Relaxed structures: Ti2N2ClBr

Biaxial strain was applied to Ti2N2ClBr in the (001) plane. Positive strain is tensile. Indices refer to the conventional cell of the ordered crystal (Pmm2). The atoms and the rest of the lattice relaxed, so that the only stress is the imposed one.

Ti2N2ClBr (Pmm2), relaxed in LDA (CP2K):
{"group": "Pmm2", "cell": {"a": 3.258, "b": 3.88, "c": 7.823}, "sites": [["Br", "1a", 0, 0, 0.3429], ["Cl", "1d", 0.5, 0.5, 0.6704], ["N", "1a", 0, 0, 0.9499], ["N", "1d", 0.5, 0.5, 0.0437], ["Ti", "1b", 0, 0.5, 0.9006], ["Ti", "1c", 0.5, 0, 0.0925]]}

Ti2N2ClBr (Pmm2), -1.5% biaxial strain in the (001) plane, relaxed in PBE+D3(BJ) (VASP):
{"group": "Pmm2", "cell": {"a": 3.248, "b": 3.87, "c": 8.103}, "sites": [["Br", "1a", 0, 0, 0.3392], ["Cl", "1d", 0.5, 0.5, 0.6737], ["N", "1a", 0, 0, 0.9503], ["N", "1d", 0.5, 0.5, 0.0434], ["Ti", "1b", 0, 0.5, 0.9], ["Ti", "1c", 0.5, 0, 0.0935]]}

Ti2N2ClBr (Pmm2), -1.5% biaxial strain in the (001) plane, relaxed in LDA (CP2K):
{"group": "Pmm2", "cell": {"a": 3.209, "b": 3.822, "c": 7.926}, "sites": [["Br", "1a", 0, 0, 0.3424], ["Cl", "1d", 0.5, 0.5, 0.6708], ["N", "1a", 0, 0, 0.9503], ["N", "1d", 0.5, 0.5, 0.0433], ["Ti", "1b", 0, 0.5, 0.8988], ["Ti", "1c", 0.5, 0, 0.0944]]}

Ti2N2ClBr (Pmm2), -0.75% biaxial strain in the (001) plane, relaxed in PBE+D3(BJ) (VASP):
{"group": "Pmm2", "cell": {"a": 3.273, "b": 3.899, "c": 8.054}, "sites": [["Br", "1a", 0, 0, 0.3392], ["Cl", "1d", 0.5, 0.5, 0.6737], ["N", "1a", 0, 0, 0.9501], ["N", "1d", 0.5, 0.5, 0.0436], ["Ti", "1b", 0, 0.5, 0.901], ["Ti", "1c", 0.5, 0, 0.0925]]}

Ti2N2ClBr (Pmm2), -0.75% biaxial strain in the (001) plane, relaxed in LDA (CP2K):
{"group": "Pmm2", "cell": {"a": 3.234, "b": 3.851, "c": 7.874}, "sites": [["Br", "1a", 0, 0, 0.3426], ["Cl", "1d", 0.5, 0.5, 0.6706], ["N", "1a", 0, 0, 0.9501], ["N", "1d", 0.5, 0.5, 0.0435], ["Ti", "1b", 0, 0.5, 0.8997], ["Ti", "1c", 0.5, 0, 0.0934]]}

Ti2N2ClBr (Pmm2), +0.75% biaxial strain in the (001) plane, relaxed in PBE+D3(BJ) (VASP):
{"group": "Pmm2", "cell": {"a": 3.323, "b": 3.958, "c": 7.957}, "sites": [["Br", "1a", 0, 0, 0.3396], ["Cl", "1d", 0.5, 0.5, 0.6734], ["N", "1a", 0, 0, 0.9498], ["N", "1d", 0.5, 0.5, 0.0439], ["Ti", "1b", 0, 0.5, 0.9029], ["Ti", "1c", 0.5, 0, 0.0905]]}

Ti2N2ClBr (Pmm2), +0.75% biaxial strain in the (001) plane, relaxed in LDA (CP2K):
{"group": "Pmm2", "cell": {"a": 3.283, "b": 3.91, "c": 7.771}, "sites": [["Br", "1a", 0, 0, 0.3433], ["Cl", "1d", 0.5, 0.5, 0.6701], ["N", "1a", 0, 0, 0.9498], ["N", "1d", 0.5, 0.5, 0.0438], ["Ti", "1b", 0, 0.5, 0.9015], ["Ti", "1c", 0.5, 0, 0.0915]]}

Ti2N2ClBr (Pmm2), +1.5% biaxial strain in the (001) plane, relaxed in PBE+D3(BJ) (VASP):
{"group": "Pmm2", "cell": {"a": 3.347, "b": 3.988, "c": 7.908}, "sites": [["Br", "1a", 0, 0, 0.3398], ["Cl", "1d", 0.5, 0.5, 0.6732], ["N", "1a", 0, 0, 0.9498], ["N", "1d", 0.5, 0.5, 0.0439], ["Ti", "1b", 0, 0.5, 0.9038], ["Ti", "1c", 0.5, 0, 0.0895]]}

Ti2N2ClBr (Pmm2), +1.5% biaxial strain in the (001) plane, relaxed in LDA (CP2K):
{"group": "Pmm2", "cell": {"a": 3.307, "b": 3.939, "c": 7.718}, "sites": [["Br", "1a", 0, 0, 0.3437], ["Cl", "1d", 0.5, 0.5, 0.6697], ["N", "1a", 0, 0, 0.9497], ["N", "1d", 0.5, 0.5, 0.0439], ["Ti", "1b", 0, 0.5, 0.9024], ["Ti", "1c", 0.5, 0, 0.0906]]}

Ti2N2ClBr (Pmm2), +1.5% biaxial strain in the (001) plane, other dimensions held, relaxed in PBE+D3(BJ) (VASP):
{"group": "Pmm2", "cell": {"a": 3.347, "b": 3.988, "c": 8.006}, "sites": [["Br", "1a", 0, 0, 0.3363], ["Cl", "1d", 0.5, 0.5, 0.6766], ["N", "1a", 0, 0, 0.9506], ["N", "1d", 0.5, 0.5, 0.0432], ["Ti", "1b", 0, 0.5, 0.9047], ["Ti", "1c", 0.5, 0, 0.0886]]}

Ti2N2ClBr (Pmm2), +1.5% biaxial strain in the (001) plane, other dimensions held, relaxed in LDA (CP2K):
{"group": "Pmm2", "cell": {"a": 3.307, "b": 3.939, "c": 7.827}, "sites": [["Br", "1a", 0, 0, 0.3396], ["Cl", "1d", 0.5, 0.5, 0.6736], ["N", "1a", 0, 0, 0.9506], ["N", "1d", 0.5, 0.5, 0.043], ["Ti", "1b", 0, 0.5, 0.9035], ["Ti", "1c", 0.5, 0, 0.0896]]}
